Relaxed structures from a DFT study of Er on Hf's site in HfZrO4 (Cmmm)

They can include metastable forms and reference structures, such as a clean host or a free molecule. Learned potentials proposed many of the starting structures, and made any amorphous part.

A periodic cell (ErHf11O48Zr12, charge -1), relaxed in r2SCAN:
72
Lattice="6.855 -6.8707 0 -6.855 -6.8707 0 0 0 -9.7154" pbc="T T T"
Zr 0 -10.313 -8.089
O -3.421 -8.991 -8.096
O 3.418 -8.989 -8.097
O -0.004 -8.19 -8.095
Zr -3.425 -6.875 -8.103
Zr 3.409 -6.873 -8.102
O -0.001 -5.551 -8.094
O -3.43 -4.757 -8.097
O 3.414 -4.757 -8.096
Zr -0.002 -3.422 -8.089
O 0.013 -12.363 -7.974
O -0.007 -1.374 -7.978
O -1.356 -10.274 -6.47
O 1.35 -10.268 -6.468
Hf 3.424 -10.308 -6.477
O -4.764 -6.877 -6.476
O -2.078 -6.872 -6.468
Hf -0.005 -6.871 -6.479
O 2.069 -6.873 -6.465
O 4.757 -6.869 -6.479
Hf 6.852 -6.87 -6.471
O -1.357 -3.472 -6.471
O 1.35 -3.467 -6.47
Hf 3.425 -3.438 -6.477
O -0.003 -12.401 -4.859
Zr -0.004 -10.304 -4.858
O -3.446 -8.987 -4.859
O 3.445 -8.986 -4.859
O -0.007 -8.19 -4.859
Zr -3.431 -6.873 -4.859
Zr 3.428 -6.873 -4.859
O -0.005 -5.551 -4.859
O -3.45 -4.759 -4.859
O 3.442 -4.759 -4.859
Zr -0.005 -3.439 -4.859
O -0.006 -1.342 -4.86
O -2.077 -6.872 -3.251
O 2.07 -6.873 -3.253
O -1.357 -10.274 -3.249
O 1.35 -10.269 -3.249
Hf 3.423 -10.309 -3.241
O -4.765 -6.876 -3.242
Hf -0.003 -6.872 -3.24
O 4.757 -6.87 -3.241
O -1.357 -3.471 -3.248
O 1.349 -3.468 -3.249
Hf 3.424 -3.438 -3.241
Hf -0.003 -0.002 -3.249
O 0.001 -12.365 -1.746
O -0.008 -1.376 -1.741
Zr -0.003 -10.315 -1.629
O -3.42 -8.991 -1.622
O 3.419 -8.988 -1.622
O -0.007 -8.19 -1.623
Zr -3.42 -6.875 -1.617
Zr 3.413 -6.873 -1.617
O -0.003 -5.551 -1.624
O -3.429 -4.757 -1.622
O 3.416 -4.757 -1.622
Zr -0.004 -3.424 -1.629
Er -0.006 -13.733 -0.003
O -1.349 -10.328 0
O 1.344 -10.318 -0.003
O -4.685 -6.887 -0.002
O -2.064 -6.868 -0.001
Hf -0.006 -6.866 -0.001
O 2.053 -6.874 -0.003
O 4.672 -6.869 -0.001
Hf -3.429 -3.438 -0.002
O -1.35 -3.426 -0.001
O 1.344 -3.421 -0.001
Hf 3.425 -3.439 -0.002

A periodic cell (ErHf11O48Zr12, charge +1), relaxed in r2SCAN:
72
Lattice="6.855 -6.8707 0 -6.855 -6.8707 0 0 0 -9.7154" pbc="T T T"
O -1.328 -10.361 -9.685
Hf 3.453 -10.269 -9.71
O -2.195 -6.876 -9.712
O 4.601 -6.814 -9.705
O -5.246 -6.261 -8.949
O 0.475 -12.513 -8.195
Zr 0.07 -10.215 -8.117
O -3.453 -8.928 -8.119
O 3.398 -8.946 -8.091
O -0.013 -8.197 -8.096
Zr 3.318 -6.837 -8.107
O -0.055 -5.592 -8.121
O -3.292 -4.698 -8.082
O 3.37 -4.729 -8.108
Zr 0.007 -3.489 -8.086
Zr -3.381 -6.808 -8.011
O -0.061 -1.442 -7.943
O -1.323 -10.4 -6.559
Hf -3.427 -10.288 -6.49
O 1.364 -10.292 -6.477
Hf 3.455 -10.27 -6.47
Hf 0.01 -6.854 -6.459
O -2.095 -6.835 -6.452
O 4.784 -6.795 -6.548
O -1.336 -3.483 -6.452
O 1.358 -3.494 -6.47
O -4.781 -6.905 -6.433
O 2.063 -6.856 -6.435
Hf -0.005 -0.13 -6.425
O 0.006 -12.441 -4.897
Zr -0.008 -10.348 -4.879
O -3.409 -8.965 -4.87
O -0.034 -8.229 -4.898
Zr -3.489 -6.841 -4.884
Zr 3.503 -6.836 -4.876
O -3.45 -4.74 -4.859
O 3.459 -4.733 -4.866
Zr -0.002 -3.496 -4.853
O 0.005 -1.364 -4.858
O 3.48 -8.951 -4.849
O -0.004 -5.593 -4.845
Hf -3.423 -10.286 -3.253
O 1.343 -10.303 -3.259
Hf 0.07 -6.961 -3.262
O -2.038 -6.874 -3.308
O 2.091 -6.875 -3.292
O 1.368 -3.516 -3.267
Hf 0.009 -13.716 -3.248
O -1.346 -10.314 -3.246
Hf 3.431 -10.277 -3.243
O -4.733 -6.839 -3.212
O 4.772 -6.842 -3.224
O -1.352 -3.506 -3.247
O 0.061 -1.446 -1.852
Zr -3.236 -6.833 -1.783
O 0.001 -12.454 -1.667
Zr 0.026 -3.508 -1.652
Zr 0.004 -10.405 -1.629
O 3.436 -8.959 -1.631
O -3.47 -8.919 -1.6
O -0.063 -8.233 -1.628
Zr 3.372 -6.838 -1.634
O -0.056 -5.612 -1.646
O -3.436 -4.763 -1.595
O 3.412 -4.725 -1.627
Er -0.206 -0.314 -0.083
Hf -3.415 -10.288 -0.001
O 1.37 -10.27 -0.024
Hf -0.055 -6.902 -0.034
O 1.987 -6.866 -0.028
O 1.345 -3.418 -0.005
O -1.319 -3.333 -0.034

A periodic cell (ErHf23O96Zr24, charge -1), relaxed in r2SCAN:
144
Lattice="-13.71 0 0 -6.855 -6.8707 9.7154 -6.855 6.8707 9.7154" pbc="T T T"
O -4.801 0.001 -0.001
Zr -10.273 0.001 1.616
Zr -3.44 0 1.616
O -15.805 0.002 3.25
Hf -6.855 0.001 3.245
Hf -13.71 0.001 3.262
O -11.615 -0.001 3.251
O -8.927 0.001 3.256
O -4.784 0 3.256
Zr -13.71 -3.437 4.864
Zr -6.855 -3.432 4.852
O -17.13 -2.112 4.854
O -10.289 -2.112 4.855
O -13.71 -1.331 4.901
O -6.855 -1.32 4.859
Zr -10.281 0 4.858
Zr -3.428 0.001 4.858
O -13.71 1.333 4.9
O -6.856 1.322 4.859
O -17.131 2.113 4.854
O -10.289 2.113 4.854
Zr -13.71 3.439 4.863
Hf -17.14 -3.43 6.476
O -15.058 -3.438 6.483
O -12.362 -3.438 6.483
Hf -10.28 -3.43 6.476
O -8.207 -3.403 6.46
O -5.503 -3.402 6.46
O -15.792 0.001 6.485
Hf -13.71 0.001 6.493
O -11.627 0 6.484
O -8.936 0.001 6.482
Hf -6.855 0.001 6.484
O -4.774 0.001 6.481
Hf -17.139 3.431 6.475
O -15.058 3.44 6.483
O -12.362 3.44 6.483
Hf -10.28 3.431 6.475
O -8.207 3.405 6.46
O -5.503 3.406 6.46
O -6.853 -5.496 7.959
O -6.856 5.499 7.96
O -13.71 -5.547 8.091
O -17.132 -4.752 8.09
O -10.289 -4.752 8.089
Zr -13.71 -3.439 8.097
Zr -6.855 -3.448 8.086
O -17.139 -2.111 8.1
O -10.28 -2.111 8.101
O -13.71 -1.327 8.107
O -6.855 -1.316 8.098
Zr -17.14 0.001 8.096
Zr -10.28 0 8.096
O -13.71 1.329 8.108
O -6.855 1.319 8.097
O -17.139 2.113 8.1
O -10.281 2.112 8.1
Zr -13.71 3.441 8.097
Zr -6.855 3.452 8.086
O -17.13 4.753 8.089
O -10.288 4.753 8.09
O -13.71 5.549 8.092
O -15.765 -6.869 9.716
Hf -13.71 -6.869 9.715
O -9.038 -6.869 9.716
Er -6.855 -6.867 9.715
O -19.219 -3.456 9.715
O -8.201 -3.46 9.715
Hf -17.141 -3.44 9.715
O -15.057 -3.44 9.715
O -12.363 -3.44 9.715
Hf -10.279 -3.441 9.715
O -18.482 0.001 9.715
O -15.792 0.001 9.715
Hf -13.71 0.001 9.715
O -11.628 0.001 9.715
O -8.938 0.001 9.715
Hf -6.855 0.003 9.715
Hf -17.141 3.443 9.715
O -15.056 3.442 9.715
O -12.363 3.441 9.715
Hf -10.279 3.442 9.715
O -19.219 3.46 9.715
O -8.201 3.458 9.715
O -18.383 6.868 9.715
O -13.709 -5.547 11.339
O -17.134 -4.752 11.341
O -10.29 -4.752 11.341
Zr -20.564 -3.448 11.345
Zr -13.71 -3.439 11.334
O -17.139 -2.111 11.33
O -10.28 -2.111 11.33
O -20.565 -1.316 11.333
O -13.71 -1.327 11.323
Zr -17.14 0.001 11.335
Zr -10.28 0 11.334
O -20.565 1.319 11.334
O -13.71 1.329 11.323
O -17.139 2.113 11.33
O -10.281 2.112 11.33
Zr -13.71 3.441 11.334
Zr -20.565 3.452 11.345
O -17.131 4.753 11.342
O -10.288 4.753 11.341
O -13.71 5.549 11.339
O -20.562 -5.497 11.472
O -20.567 5.499 11.471
O -15.058 -3.439 12.947
O -12.362 -3.438 12.948
O -22.646 0.001 12.949
Hf -20.565 0.001 12.947
O -18.484 0.001 12.949
O -15.793 0.001 12.946
Hf -13.71 0.001 12.938
O -11.627 0.001 12.946
O -15.058 3.44 12.948
O -12.362 3.44 12.948
O -21.917 -3.404 12.97
O -19.213 -3.402 12.971
Hf -17.14 -3.43 12.955
Hf -10.28 -3.43 12.955
O -21.917 3.405 12.971
O -19.213 3.406 12.971
Hf -17.139 3.431 12.955
Hf -10.28 3.431 12.955
O -13.71 -1.331 14.53
O -13.71 1.333 14.53
Zr -13.71 -3.437 14.567
O -17.131 -2.112 14.576
O -10.289 -2.112 14.576
O -20.565 -1.32 14.571
Zr -17.138 0.001 14.573
Zr -10.282 0 14.573
O -20.565 1.322 14.571
O -17.131 2.113 14.576
O -10.289 2.113 14.576
O -22.636 0.001 16.175
Hf -20.565 0.001 16.185
O -18.494 0.001 16.175
O -15.805 0.001 16.18
Hf -13.71 0.001 16.168
O -11.615 0 16.18
Zr -23.981 0.001 17.815
Zr -17.148 0 17.814

A periodic cell (ErHf23O96Zr24, charge +1), relaxed in r2SCAN:
144
Lattice="-13.71 0 0 -6.855 -6.8707 9.7154 -6.855 6.8707 9.7154" pbc="T T T"
O -9.079 0 0.009
Zr -3.523 0 1.623
Zr -10.241 0.056 1.755
O -15.771 0.063 3.195
Hf -13.694 -0.133 3.328
O -11.619 -0.037 3.344
O -8.941 0.02 3.294
Hf -6.846 -0.002 3.258
O -4.789 -0.006 3.281
O -17.106 -2.113 4.852
O -10.275 -2.107 4.873
O -13.72 -1.364 4.91
O -6.867 -1.342 4.85
Zr -17.096 0.006 4.858
Zr -10.282 0.013 4.929
O -13.705 1.289 4.883
O -6.86 1.3 4.867
O -17.109 2.113 4.867
O -10.281 2.124 4.863
Zr -13.703 3.388 4.853
Zr -6.839 3.42 4.854
O -15.059 -3.471 6.488
O -12.359 -3.467 6.481
O -8.195 -3.462 6.477
Hf -17.142 -3.421 6.474
Hf -10.272 -3.434 6.478
O -5.504 -3.442 6.464
Hf -6.836 -0.053 6.475
O -15.781 0.003 6.487
Hf -13.706 0.001 6.521
O -11.627 0 6.517
O -8.919 -0.009 6.514
O -4.753 -0.012 6.464
Hf -17.137 3.437 6.472
O -15.055 3.437 6.476
O -12.364 3.43 6.477
Hf -10.269 3.435 6.486
O -8.196 3.384 6.463
O -5.486 3.364 6.454
O -6.785 5.429 7.871
O -6.832 -5.594 8.028
O -13.778 -5.58 8.083
O -17.157 -4.78 8.108
O -10.295 -4.762 8.091
Zr -13.695 -3.451 8.098
Zr -6.843 -3.541 8.091
O -17.116 -2.116 8.098
O -10.26 -2.122 8.109
O -6.845 -1.37 8.096
O -13.709 -1.339 8.106
Zr -17.133 0.004 8.096
Zr -10.268 -0.005 8.117
O -13.714 1.32 8.112
O -6.835 1.276 8.096
O -17.134 2.134 8.104
O -10.264 2.115 8.115
Zr -13.709 3.426 8.097
Zr -6.839 3.368 8.067
O -17.191 4.814 8.107
O -10.293 4.769 8.092
O -13.777 5.543 8.095
Er -7.048 6.562 9.638
O -9.102 -6.84 9.733
O -12.349 -3.462 9.714
Hf -10.262 -3.451 9.717
O -19.187 -3.428 9.704
Hf -17.107 -3.428 9.733
O -15.037 -3.441 9.71
O -18.477 -0.001 9.709
O -15.791 0.005 9.716
Hf -13.712 -0.013 9.725
O -11.623 -0.009 9.719
O -8.913 -0.02 9.713
Hf -6.835 -0.041 9.682
O -19.229 3.47 9.719
Hf -17.142 3.46 9.721
O -15.066 3.456 9.712
O -12.365 3.454 9.714
Hf -10.282 3.451 9.716
O -8.185 3.528 9.698
Hf -13.778 6.862 9.725
O -11.725 6.861 9.706
O -8.168 -3.531 9.753
O -18.961 -6.254 10.506
O -20.094 -5.65 11.264
O -13.755 -5.564 11.338
O -10.326 -4.769 11.334
Zr -20.486 -3.359 11.32
Zr -13.691 -3.447 11.335
O -17.145 -2.092 11.332
O -10.244 -2.124 11.334
O -20.537 -1.344 11.337
O -13.706 -1.339 11.322
Zr -17.144 0.022 11.327
Zr -10.256 -0.005 11.301
O -20.567 1.28 11.317
O -13.718 1.321 11.321
O -17.145 2.141 11.33
O -10.258 2.112 11.318
Zr -13.715 3.43 11.334
O -17.192 4.811 11.324
O -13.76 5.55 11.34
O -17.009 -4.711 11.382
Zr -20.57 3.379 11.353
O -10.294 4.76 11.352
O -20.615 5.432 11.514
O -21.868 -3.561 12.893
O -12.34 -3.47 12.946
Hf -10.261 -3.458 12.945
O -22.64 -0.006 12.941
O -15.79 0 12.938
Hf -13.723 -0.016 12.931
O -11.631 -0.002 12.9
O -15.067 3.444 12.944
O -12.366 3.434 12.947
O -19.193 -3.432 12.966
Hf -17.103 -3.396 12.975
O -15.029 -3.414 12.96
Hf -20.553 -0.001 12.962
O -18.478 0.001 12.958
O -21.918 3.357 12.98
O -19.222 3.389 12.977
Hf -10.283 3.422 12.953
Hf -17.149 3.46 12.96
O -13.681 -1.337 14.53
Zr -10.34 -0.002 14.486
O -13.698 1.316 14.524
O -23.977 -2.116 14.554
O -17.111 -2.094 14.599
O -20.572 -1.355 14.554
Zr -17.098 0.014 14.565
O -20.556 1.287 14.579
O -17.125 2.121 14.564
O -10.298 2.103 14.576
Zr -20.573 3.376 14.589
Zr -13.717 3.422 14.566
O -22.612 -0.008 16.1
Hf -20.509 -0.045 16.178
O -18.489 -0.002 16.164
O -15.795 0.008 16.207
Hf -13.7 0.005 16.151
O -11.585 0.012 16.181
Zr -23.814 0.027 17.625
Zr -17.194 0.011 17.808

A periodic cell (ErHf11O48Zr12, charge +1), relaxed in HSE06:
72
Lattice="6.855 -6.8707 0 -6.855 -6.8707 0 0 0 -9.7154" pbc="T T T"
O -1.314 -10.362 -9.689
Hf 3.451 -10.272 -9.71
O -2.224 -6.874 -9.709
O 4.578 -6.811 -9.707
O -5.25 -6.239 -8.951
O 0.494 -12.513 -8.2
Zr 0.071 -10.213 -8.121
O -3.46 -8.915 -8.116
O 3.398 -8.939 -8.093
O -0.023 -8.209 -8.095
Zr 3.317 -6.835 -8.107
O -0.057 -5.592 -8.117
O -3.288 -4.704 -8.076
O 3.368 -4.732 -8.11
Zr 0.011 -3.499 -8.086
Zr -3.382 -6.801 -8
O -0.047 -1.465 -7.932
O -1.307 -10.396 -6.56
Hf -3.424 -10.286 -6.49
O 1.353 -10.289 -6.484
Hf 3.459 -10.267 -6.469
Hf 0.012 -6.859 -6.456
O -2.106 -6.84 -6.455
O 4.777 -6.801 -6.546
O -1.321 -3.49 -6.451
O 1.349 -3.507 -6.469
O -4.757 -6.903 -6.418
O 2.074 -6.859 -6.438
Hf 0.003 -0.131 -6.431
O 0.011 -12.436 -4.902
Zr -0.006 -10.351 -4.883
O -3.409 -8.959 -4.868
O -0.031 -8.236 -4.892
Zr -3.48 -6.842 -4.875
Zr 3.503 -6.834 -4.875
O -3.449 -4.747 -4.859
O 3.465 -4.74 -4.868
Zr 0 -3.495 -4.854
O 0.01 -1.37 -4.866
O 3.483 -8.943 -4.85
O -0.007 -5.589 -4.847
Hf 0.011 -13.714 -3.256
Hf -3.423 -10.286 -3.253
O -1.334 -10.314 -3.252
O 1.333 -10.298 -3.263
Hf 0.069 -6.958 -3.257
O -2.056 -6.873 -3.284
O 2.098 -6.873 -3.288
O -1.34 -3.511 -3.251
O 1.355 -3.528 -3.267
Hf 3.431 -10.275 -3.243
O -4.717 -6.838 -3.214
O 4.759 -6.843 -3.224
O 0.067 -1.457 -1.864
Zr -3.245 -6.832 -1.777
O 0.006 -12.438 -1.688
Zr 0.025 -3.506 -1.655
Zr 0.006 -10.402 -1.635
O 3.438 -8.951 -1.629
O -3.472 -8.908 -1.604
O -0.07 -8.237 -1.627
Zr 3.365 -6.835 -1.633
O -0.064 -5.605 -1.638
O -3.439 -4.771 -1.597
O 3.41 -4.729 -1.625
Er -0.212 -0.322 -0.081
Hf -3.416 -10.28 -0.002
O 1.356 -10.257 -0.026
Hf -0.057 -6.904 -0.033
O 1.991 -6.867 -0.025
O 1.333 -3.417 -0.008
O -1.308 -3.333 -0.031

A periodic cell (ErHf11O48Zr12, charge -1), relaxed in HSE06:
72
Lattice="6.855 -6.8707 0 -6.855 -6.8707 0 0 0 -9.7154" pbc="T T T"
Zr -0.002 -10.312 -8.086
O -3.42 -8.982 -8.096
O 3.416 -8.982 -8.096
O -0.004 -8.196 -8.096
Zr -3.418 -6.873 -8.101
Zr 3.405 -6.873 -8.102
O -0.002 -5.546 -8.095
O -3.427 -4.763 -8.096
O 3.413 -4.763 -8.096
Zr -0.003 -3.426 -8.087
O 0.004 -12.349 -7.963
O -0.007 -1.392 -7.966
O -1.345 -10.273 -6.469
O 1.339 -10.267 -6.466
O -4.751 -6.876 -6.477
O -2.088 -6.871 -6.466
Hf -0.005 -6.871 -6.478
O 2.08 -6.874 -6.464
O 4.742 -6.87 -6.479
Hf 6.851 -6.871 -6.471
O -1.345 -3.474 -6.468
O 1.338 -3.471 -6.467
Hf -3.431 -3.438 -6.476
Hf 3.425 -3.437 -6.476
O -0.003 -12.396 -4.859
Zr -0.005 -10.304 -4.86
O -3.448 -8.978 -4.859
O 3.445 -8.979 -4.86
O -0.006 -8.198 -4.859
Zr -3.43 -6.874 -4.861
Zr 3.426 -6.873 -4.86
O -0.004 -5.545 -4.859
O -3.451 -4.767 -4.859
O 3.442 -4.767 -4.859
Zr -0.005 -3.439 -4.859
O -0.005 -1.347 -4.859
O -1.345 -10.272 -3.251
O 1.338 -10.268 -3.251
O -2.088 -6.871 -3.253
O 2.081 -6.873 -3.254
O -1.346 -3.474 -3.25
O 1.339 -3.471 -3.251
Hf 3.424 -10.308 -3.243
O -4.749 -6.875 -3.241
Hf -0.003 -6.872 -3.241
O 4.743 -6.871 -3.241
Hf 6.852 -6.872 -3.247
Hf 3.425 -3.437 -3.243
O 0 -12.349 -1.755
O -0.006 -1.392 -1.752
Zr -0.003 -10.312 -1.631
O -3.419 -8.983 -1.623
O 3.418 -8.983 -1.623
O -0.006 -8.196 -1.623
Zr -3.414 -6.873 -1.617
Zr 3.408 -6.873 -1.617
O -0.003 -5.546 -1.624
O -3.425 -4.762 -1.622
O 3.414 -4.762 -1.623
Zr -0.003 -3.426 -1.632
O -1.337 -10.326 -0.001
O 1.33 -10.319 -0.002
O -4.654 -6.879 -0.002
O -2.07 -6.868 -0.001
Hf -0.004 -6.868 -0.002
O 2.062 -6.873 -0.002
O 4.645 -6.87 -0.001
Er 6.85 -6.866 -0.001
Hf -3.431 -3.437 -0.001
O -1.337 -3.425 -0.002
O 1.33 -3.421 -0.002
Hf 3.424 -3.437 -0.001

A periodic cell (ErHf11O48Zr12, net moment 1 μB), relaxed in HSE06:
72
Lattice="6.855 -6.8707 0 -6.855 -6.8707 0 0 0 -9.7154" pbc="T T T"
O -1.33 -10.333 -9.694
O 1.324 -10.33 -9.694
O -4.667 -6.847 -9.703
O 4.661 -6.847 -9.704
Zr -0.003 -10.124 -8.096
O -3.414 -8.976 -8.095
O 3.408 -8.975 -8.095
O -0.003 -8.138 -8.098
Zr -3.396 -6.867 -8.108
Zr 3.39 -6.867 -8.108
O -0.003 -5.534 -8.096
O -3.406 -4.758 -8.1
O 3.399 -4.758 -8.099
Zr -0.004 -3.444 -8.086
O -0.002 -12.346 -7.951
O -0.004 -1.402 -7.954
O -1.334 -10.297 -6.499
O 1.328 -10.3 -6.499
O -2.088 -6.859 -6.46
O 2.082 -6.859 -6.46
O -4.781 -6.84 -6.504
Hf -0.003 -6.829 -6.456
O 4.773 -6.84 -6.504
O -1.34 -3.478 -6.46
O 1.333 -3.477 -6.46
Hf -3.423 -3.439 -6.478
Hf 3.417 -3.439 -6.478
Hf -0.003 -0.135 -6.376
O -0.004 -12.42 -4.867
Zr -0.003 -10.331 -4.861
O -3.453 -8.968 -4.872
O 3.445 -8.968 -4.872
O -0.002 -8.215 -4.886
Zr -3.432 -6.861 -4.855
Zr 3.426 -6.861 -4.855
O -3.458 -4.76 -4.858
O 3.451 -4.76 -4.858
O -0.004 -5.563 -4.834
Zr -0.003 -3.483 -4.842
O -0.004 -1.379 -4.812
O -1.338 -10.279 -3.252
O 1.331 -10.279 -3.252
O -2.092 -6.882 -3.259
O 2.085 -6.881 -3.258
Hf -0.003 -13.719 -3.227
Hf -3.429 -10.293 -3.244
Hf 3.423 -10.293 -3.243
O -4.754 -6.864 -3.241
Hf -0.003 -6.934 -3.24
O 4.748 -6.864 -3.241
O -1.35 -3.483 -3.25
O 1.343 -3.484 -3.25
O -0.003 -1.414 -1.781
O -0.003 -12.369 -1.716
O -0.003 -5.557 -1.653
Zr -0.003 -10.334 -1.631
O -3.421 -8.973 -1.618
O 3.415 -8.972 -1.618
O -0.004 -8.209 -1.601
Zr -3.424 -6.862 -1.62
Zr 3.416 -6.861 -1.62
O -3.426 -4.755 -1.626
O 3.42 -4.754 -1.626
Zr -0.003 -3.451 -1.641
O -2.069 -6.861 -0.009
O 2.062 -6.861 -0.009
Hf -0.003 -6.819 -0.03
Hf -3.425 -3.434 -0.004
O -1.333 -3.416 -0.005
O 1.326 -3.417 -0.005
Hf 3.418 -3.434 -0.004
Er -0.003 -0.124 -0.043

A periodic cell (ErHf11O48Zr12, charge +1), relaxed in DD-RSH-CAM:
72
Lattice="6.855 -6.8707 0 -6.855 -6.8707 0 0 0 -9.7154" pbc="T T T"
O -1.31 -10.36 -9.688
Hf 3.452 -10.274 -9.714
O -2.234 -6.871 -9.71
O 4.57 -6.824 -9.708
O -5.27 -6.235 -8.917
O 0.493 -12.52 -8.179
Zr 0.072 -10.201 -8.121
O -3.461 -8.922 -8.119
O 3.398 -8.945 -8.097
O -0.019 -8.203 -8.099
Zr 3.315 -6.841 -8.107
O -0.051 -5.59 -8.116
O -3.298 -4.706 -8.077
O 3.378 -4.735 -8.11
Zr 0.013 -3.492 -8.086
Zr -3.387 -6.803 -7.999
O -0.049 -1.459 -7.938
O -1.303 -10.382 -6.555
Hf -3.425 -10.287 -6.493
O 1.348 -10.285 -6.484
Hf 3.459 -10.269 -6.47
Hf 0.013 -6.857 -6.455
O -2.111 -6.841 -6.463
O 4.768 -6.813 -6.544
O -1.317 -3.485 -6.453
O 1.345 -3.503 -6.47
O -4.756 -6.908 -6.414
O 2.079 -6.859 -6.441
Hf 0.001 -0.134 -6.428
O 0.005 -12.439 -4.896
Zr -0.004 -10.35 -4.882
O -3.412 -8.965 -4.868
O -0.026 -8.23 -4.892
Zr -3.48 -6.847 -4.877
Zr 3.504 -6.84 -4.875
O -0.006 -5.587 -4.852
O -3.449 -4.747 -4.861
O 3.466 -4.743 -4.872
Zr 0.001 -3.494 -4.856
O 0.009 -1.367 -4.861
O 3.478 -8.948 -4.85
Hf -3.42 -10.293 -3.255
O -1.327 -10.312 -3.253
O 1.328 -10.298 -3.261
Hf 0.072 -6.952 -3.264
O -2.053 -6.872 -3.291
O 2.103 -6.872 -3.287
O -1.335 -3.505 -3.254
O 1.352 -3.523 -3.267
Hf 0.009 -13.716 -3.247
Hf 3.431 -10.28 -3.246
O -4.714 -6.846 -3.22
O 4.752 -6.847 -3.226
Zr -3.238 -6.838 -1.784
O 0.058 -1.45 -1.846
O 0.002 -12.43 -1.695
Zr 0.024 -3.498 -1.659
Zr 0.004 -10.396 -1.634
O 3.435 -8.959 -1.63
O -3.458 -8.92 -1.608
O -0.062 -8.225 -1.629
Zr 3.364 -6.842 -1.634
O -0.055 -5.603 -1.641
O -3.433 -4.771 -1.601
O 3.412 -4.733 -1.625
Er -0.213 -0.3 -0.077
Hf -3.416 -10.284 -0.003
O 1.354 -10.265 -0.023
Hf -0.05 -6.894 -0.034
O 1.994 -6.866 -0.025
O 1.33 -3.416 -0.011
O -1.303 -3.341 -0.03

A periodic cell (ErHf11O48Zr12, charge -1), relaxed in DD-RSH-CAM:
72
Lattice="6.855 -6.8707 0 -6.855 -6.8707 0 0 0 -9.7154" pbc="T T T"
Zr -0.002 -10.312 -8.084
O -3.419 -8.985 -8.096
O 3.415 -8.985 -8.095
O -0.004 -8.193 -8.095
Zr -3.414 -6.873 -8.101
Zr 3.402 -6.873 -8.101
O -0.002 -5.549 -8.094
O -3.425 -4.76 -8.096
O 3.411 -4.76 -8.096
Zr -0.003 -3.427 -8.084
O 0.003 -12.346 -7.955
O -0.006 -1.396 -7.958
O -1.341 -10.273 -6.468
O 1.335 -10.268 -6.465
Hf 3.424 -10.308 -6.476
O -4.744 -6.875 -6.477
O -2.091 -6.871 -6.465
Hf -0.005 -6.871 -6.477
O 2.083 -6.873 -6.463
O 4.736 -6.87 -6.479
Hf 6.851 -6.871 -6.472
O -1.341 -3.474 -6.467
O 1.334 -3.471 -6.466
Hf 3.425 -3.436 -6.476
O -0.003 -12.399 -4.859
Zr -0.005 -10.305 -4.86
O -3.447 -8.981 -4.859
O 3.444 -8.981 -4.86
O -0.006 -8.196 -4.859
Zr -3.429 -6.874 -4.861
Zr 3.425 -6.873 -4.86
O -0.004 -5.547 -4.859
O -3.449 -4.765 -4.859
O 3.441 -4.764 -4.86
Zr -0.004 -3.439 -4.859
O -0.005 -1.345 -4.859
O -1.341 -10.272 -3.252
O 1.334 -10.268 -3.253
O -2.092 -6.871 -3.254
O 2.083 -6.873 -3.255
O -1.341 -3.474 -3.251
O 1.334 -3.471 -3.252
Hf 3.424 -10.308 -3.244
O -4.742 -6.874 -3.241
Hf -0.003 -6.872 -3.242
O 4.736 -6.871 -3.241
Hf 6.852 -6.872 -3.247
Hf 3.425 -3.437 -3.244
O 0 -12.345 -1.763
O -0.005 -1.396 -1.761
Zr -0.003 -10.312 -1.634
O -3.418 -8.986 -1.623
O 3.416 -8.986 -1.623
O -0.006 -8.193 -1.624
Zr -3.411 -6.873 -1.617
Zr 3.404 -6.873 -1.617
O -0.002 -5.549 -1.625
O -3.424 -4.759 -1.623
O 3.413 -4.759 -1.623
Zr -0.003 -3.427 -1.634
O -1.332 -10.324 -0.001
O 1.325 -10.318 -0.002
Hf 3.424 -10.308 -0.001
O -4.638 -6.878 -0.002
O -2.071 -6.868 -0.001
Hf -0.004 -6.868 -0.002
O 2.063 -6.873 -0.002
O 4.63 -6.87 -0.001
Er 6.851 -6.867 -0.001
O -1.332 -3.425 -0.002
O 1.325 -3.422 -0.002
Hf 3.424 -3.437 -0.001

A periodic cell (ErHf11O48Zr12, net moment 1 μB), relaxed in DD-RSH-CAM:
72
Lattice="6.855 -6.8707 0 -6.855 -6.8707 0 0 0 -9.7154" pbc="T T T"
O -1.327 -10.321 -9.692
O 1.32 -10.319 -9.692
O -4.658 -6.852 -9.706
O 4.651 -6.852 -9.706
Zr -0.003 -10.108 -8.097
O -3.414 -8.977 -8.095
O 3.407 -8.976 -8.095
O -0.003 -8.13 -8.097
Zr -3.4 -6.867 -8.107
Zr 3.394 -6.867 -8.106
O -0.004 -5.537 -8.094
O -3.41 -4.757 -8.099
O 3.403 -4.757 -8.099
Zr -0.004 -3.449 -8.084
O -0.003 -12.341 -7.955
O -0.004 -1.411 -7.948
O -1.33 -10.288 -6.503
O 1.324 -10.289 -6.503
O -2.092 -6.859 -6.46
O 2.085 -6.859 -6.46
O -4.777 -6.848 -6.501
Hf -0.003 -6.824 -6.451
O 4.77 -6.848 -6.501
O -1.337 -3.477 -6.459
O 1.33 -3.477 -6.459
Hf -3.427 -3.439 -6.48
Hf 3.42 -3.439 -6.48
Hf -0.003 -0.145 -6.379
O -0.004 -12.429 -4.873
Zr -0.003 -10.335 -4.871
O -3.451 -8.972 -4.869
O 3.444 -8.972 -4.869
O -0.003 -8.213 -4.885
Zr -3.434 -6.861 -4.856
Zr 3.427 -6.862 -4.856
O -3.458 -4.758 -4.859
O 3.451 -4.758 -4.859
O -0.003 -5.564 -4.833
Zr -0.003 -3.488 -4.845
O -0.003 -1.376 -4.815
O -1.329 -10.283 -3.254
O 1.322 -10.283 -3.253
O -2.095 -6.882 -3.259
O 2.089 -6.882 -3.259
O -1.344 -3.483 -3.251
O 1.337 -3.484 -3.251
Hf -0.003 -13.711 -3.23
Hf -3.428 -10.296 -3.243
Hf 3.421 -10.296 -3.243
O -4.748 -6.865 -3.238
Hf -0.003 -6.933 -3.241
O 4.742 -6.865 -3.238
O -0.003 -1.412 -1.789
O -0.003 -12.373 -1.718
O -0.003 -5.557 -1.654
Zr -0.003 -10.337 -1.625
O -3.422 -8.976 -1.618
O 3.415 -8.976 -1.619
O -0.004 -8.205 -1.603
Zr -3.417 -6.861 -1.617
Zr 3.41 -6.861 -1.617
O -3.426 -4.752 -1.625
O 3.42 -4.752 -1.625
Zr -0.003 -3.452 -1.641
O -2.069 -6.86 -0.005
O 2.062 -6.86 -0.005
Hf -0.003 -6.813 -0.033
Hf -3.427 -3.435 -0.001
O -1.328 -3.413 -0.005
O 1.321 -3.413 -0.005
Hf 3.42 -3.435 -0.001
Er -0.003 -0.136 -0.039
